Relaxed structures: Hg4Zn2Se3Te3

In Hg4Zn2Se3Te3, a fraction x of the Te atoms was replaced by S. Every composition used one cell of 24 atoms with 6 of these sites, and the atoms and the lattice relaxed.

Hg4Zn2Se3Te3 (Cm), relaxed in r2SCAN (VASP):
{"group": "Cm", "cell": {"a": 7.599, "b": 4.399, "c": 21.649, "beta": 90.14}, "sites": [["Hg", "2a", 0.1648, 0.5, 0.1698], ["Hg", "2a", 0.3309, 0, 0.3543], ["Hg", "2a", 0.3319, 0, 0.8215], ["Hg", "2a", 0.4984, 0.5, 0.9868], ["Se", "2a", 0.1699, 0.5, 0.5388], ["Se", "2a", 0.4984, 0.5, 0.3964], ["Se", "2a", 0.4989, 0.5, 0.8649], ["Te", "2a", 0.1651, 0.5, 0.0409], ["Te", "2a", 0.3316, 0, 0.2242], ["Te", "2a", 0.336, 0, 0.6914], ["Zn", "2a", 0.0042, 0, 0.509], ["Zn", "2a", 0.1698, 0.5, 0.6521]]}

Hg4Zn2Se3Te3 (Cm), relaxed in PBEsol (VASP):
{"group": "Cm", "cell": {"a": 7.537, "b": 4.372, "c": 21.47, "beta": 90.19}, "sites": [["Hg", "2a", 0.1669, 0.5, 0.1699], ["Hg", "2a", 0.3333, 0, 0.3544], ["Hg", "2a", 0.3333, 0, 0.8219], ["Hg", "2a", 0.4999, 0.5, 0.9869], ["Se", "2a", 0.1672, 0.5, 0.5385], ["Se", "2a", 0.4998, 0.5, 0.8648], ["Se", "2a", 0.4999, 0.5, 0.3957], ["Te", "2a", 0.1664, 0.5, 0.0409], ["Te", "2a", 0.3328, 0, 0.6916], ["Te", "2a", 0.3335, 0, 0.224], ["Zn", "2a", 0.0008, 0, 0.5092], ["Zn", "2a", 0.1662, 0.5, 0.6523]]}

Hg4Zn2Se3Te2S (Cm), relaxed in PBEsol (VASP):
{"group": "Cm", "cell": {"a": 42.907, "b": 4.284, "c": 7.387, "beta": 99.63}, "sites": [["Hg", "2a", 0.0875, 0.5, 0.9063], ["Hg", "2a", 0.0886, 0, 0.4427], ["Hg", "2a", 0.1705, 0, 0.8369], ["Hg", "2a", 0.179, 0.5, 0.3453], ["Hg", "2a", 0.4055, 0, 0.0646], ["Hg", "2a", 0.4105, 0.5, 0.5859], ["Hg", "2a", 0.4909, 0, 0.4819], ["Hg", "2a", 0.4951, 0.5, 0.9993], ["S", "2a", 0.1106, 0, 0.7836], ["S", "2a", 0.3448, 0, 0.0099], ["Se", "2a", 0.1956, 0.5, 0.7042], ["Se", "2a", 0.1989, 0, 0.1894], ["Se", "2a", 0.2693, 0, 0.6064], ["Se", "2a", 0.2719, 0.5, 0.0997], ["Se", "2a", 0.43, 0, 0.4235], ["Se", "2a", 0.4324, 0.5, 0.9408], ["Te", "2a", 0.0216, 0.5, 0.8444], ["Te", "2a", 0.0227, 0, 0.3625], ["Te", "2a", 0.1132, 0.5, 0.2768], ["Te", "2a", 0.345, 0.5, 0.5125], ["Zn", "2a", 0.2532, 0.5, 0.7555], ["Zn", "2a", 0.2564, 0, 0.2528], ["Zn", "2a", 0.3273, 0, 0.6853], ["Zn", "2a", 0.3294, 0.5, 0.1398]]}

Hg8Zn4Se6Te3S3 (Cm), relaxed in PBEsol (VASP):
{"group": "Cm", "cell": {"a": 42.547, "b": 4.246, "c": 7.297, "beta": 99.61}, "sites": [["Hg", "2a", 0.0761, 0.5, 0.9146], ["Hg", "2a", 0.0937, 0, 0.4145], ["Hg", "2a", 0.169, 0.5, 0.3188], ["Hg", "2a", 0.1767, 0, 0.8492], ["Hg", "2a", 0.4072, 0, 0.0731], ["Hg", "2a", 0.4121, 0.5, 0.5736], ["Hg", "2a", 0.4951, 0.5, 0.0003], ["Hg", "2a", 0.498, 0, 0.5117], ["S", "2a", 0.0168, 0.5, 0.8619], ["S", "2a", 0.1093, 0.5, 0.2587], ["S", "2a", 0.3458, 0, 0.0149], ["Se", "2a", 0.1948, 0.5, 0.6821], ["Se", "2a", 0.1977, 0, 0.206], ["Se", "2a", 0.2706, 0, 0.6082], ["Se", "2a", 0.2706, 0.5, 0.0975], ["Se", "2a", 0.4324, 0.5, 0.9355], ["Se", "2a", 0.4353, 0, 0.4285], ["Te", "2a", 0.0262, 0, 0.3603], ["Te", "2a", 0.1096, 0, 0.7946], ["Te", "2a", 0.3464, 0.5, 0.5122], ["Zn", "2a", 0.2526, 0.5, 0.7479], ["Zn", "2a", 0.256, 0, 0.2575], ["Zn", "2a", 0.329, 0.5, 0.1399], ["Zn", "2a", 0.329, 0, 0.6884]]}

Hg8Zn4Se6TeS5 (Cm), relaxed in PBEsol (VASP):
{"group": "Cm", "cell": {"a": 41.95, "b": 4.155, "c": 7.184, "beta": 99.8}, "sites": [["Hg", "2a", 0.0836, 0, 0.4117], ["Hg", "2a", 0.0921, 0.5, 0.9252], ["Hg", "2a", 0.1693, 0.5, 0.3399], ["Hg", "2a", 0.1707, 0, 0.834], ["Hg", "2a", 0.4051, 0, 0.0794], ["Hg", "2a", 0.4083, 0.5, 0.569], ["Hg", "2a", 0.4934, 0.5, 0.0107], ["Hg", "2a", 0.4992, 0, 0.486], ["S", "2a", 0.0223, 0, 0.3532], ["S", "2a", 0.1083, 0.5, 0.2817], ["S", "2a", 0.1098, 0, 0.7659], ["S", "2a", 0.3444, 0, 0.012], ["S", "2a", 0.3466, 0.5, 0.5122], ["Se", "2a", 0.1948, 0, 0.1958], ["Se", "2a", 0.1966, 0.5, 0.6957], ["Se", "2a", 0.2715, 0.5, 0.1064], ["Se", "2a", 0.2724, 0, 0.6044], ["Se", "2a", 0.431, 0.5, 0.9346], ["Se", "2a", 0.435, 0, 0.4311], ["Te", "2a", 0.0244, 0.5, 0.8629], ["Zn", "2a", 0.2537, 0, 0.2544], ["Zn", "2a", 0.2553, 0.5, 0.7549], ["Zn", "2a", 0.3306, 0.5, 0.1669], ["Zn", "2a", 0.3316, 0, 0.6621]]}

Hg4Zn2Se3S3 (Cm), relaxed in r2SCAN (VASP):
{"group": "Cm", "cell": {"a": 7.164, "b": 4.145, "c": 20.632, "beta": 90.1}, "sites": [["Hg", "2a", 0.1665, 0.5, 0.1833], ["Hg", "2a", 0.1677, 0.5, 0.6641], ["Hg", "2a", 0.3337, 0, 0.8316], ["Hg", "2a", 0.4999, 0.5, 0.0001], ["S", "2a", 0.1664, 0.5, 0.3066], ["S", "2a", 0.1668, 0.5, 0.7864], ["S", "2a", 0.3331, 0, 0.955], ["Se", "2a", 0.0007, 0, 0.61], ["Se", "2a", 0.3329, 0, 0.4557], ["Se", "2a", 0.4998, 0.5, 0.1285], ["Zn", "2a", 0.333, 0, 0.3368], ["Zn", "2a", 0.4994, 0.5, 0.4918]]}

Hg4Zn2Se3S3 (Cm), relaxed in PBEsol (VASP):
{"group": "Cm", "cell": {"a": 7.12, "b": 4.122, "c": 20.453, "beta": 90.13}, "sites": [["Hg", "2a", 0.0003, 0, 0.0004], ["Hg", "2a", 0.1668, 0.5, 0.1684], ["Hg", "2a", 0.3333, 0, 0.3355], ["Hg", "2a", 0.3335, 0, 0.8171], ["S", "2a", 0.1671, 0.5, 0.0448], ["S", "2a", 0.3331, 0, 0.6936], ["S", "2a", 0.3335, 0, 0.213], ["Se", "2a", 0.0002, 0, 0.8716], ["Se", "2a", 0.1663, 0.5, 0.5443], ["Se", "2a", 0.5, 0.5, 0.3893], ["Zn", "2a", 0.1662, 0.5, 0.6639], ["Zn", "2a", 0.4996, 0.5, 0.5082]]}
